Computed properties of AuInSSe (P3m1)

The starting structure is that of CdSe (P6_3mc), with half of the Se replaced by S and Cd replaced by equal parts of Au and In in one ordered arrangement.

Method
VASP relaxed the cell in PBE+D3(BJ), with PBE PAW potentials (S, Se, In_d, Au), a 500 eV cutoff, Gaussian smearing of 0.1 eV.

Computing times, on virtual CPUs of a shared server
Method | k-points | One run
PBE+D3(BJ) (VASP) | 10×10×5 | 1.8 min on 1 CPU
r2SCAN+D3(BJ) (VASP) | 10×10×5 | 4.4 min on 1 CPU
One run is the wall time to compute the 4-atom cell from scratch, at fixed geometry with those k-points, plus any analysis of its bands, orbitals and charges, which differs between methods.

A machine-learned potential finds that this structure, once disturbed, distorts and gains at least 44 meV per atom. The density of states is a broadened average over interpolated bands, and can be 20% or more from the value at the Fermi level itself. The formation energy's elemental references include the S8 molecule. The Fermi velocity is from interpolated bands, which at times puts it 10 to 20% too low. A review of the runs doubts the density of states, as the k-mesh, or the interpolation on it, may be too coarse.

Structure
The crystal is trigonal (P3m1). Its primitive cell in POSCAR format:
AuInSSe
1.0
4.2638 0 0
-2.1319 3.6926 0
0 0 6.725
S Se In Au
1 1 1 1
Direct
0.6667 0.3333 0.3788
0 0 0.9016
0 0 0.512
0.6667 0.3333 0.9593

Properties
Property | PBE+D3(BJ)
Formation energy (eV/atom) | −0.201
Volume per atom (Å³) | 26.47
Density of states at E_F (states/eV per atom) | 0.23
Mean Fermi velocity (10⁵ m/s) | 4.1

It has no band gap in PBE+D3(BJ).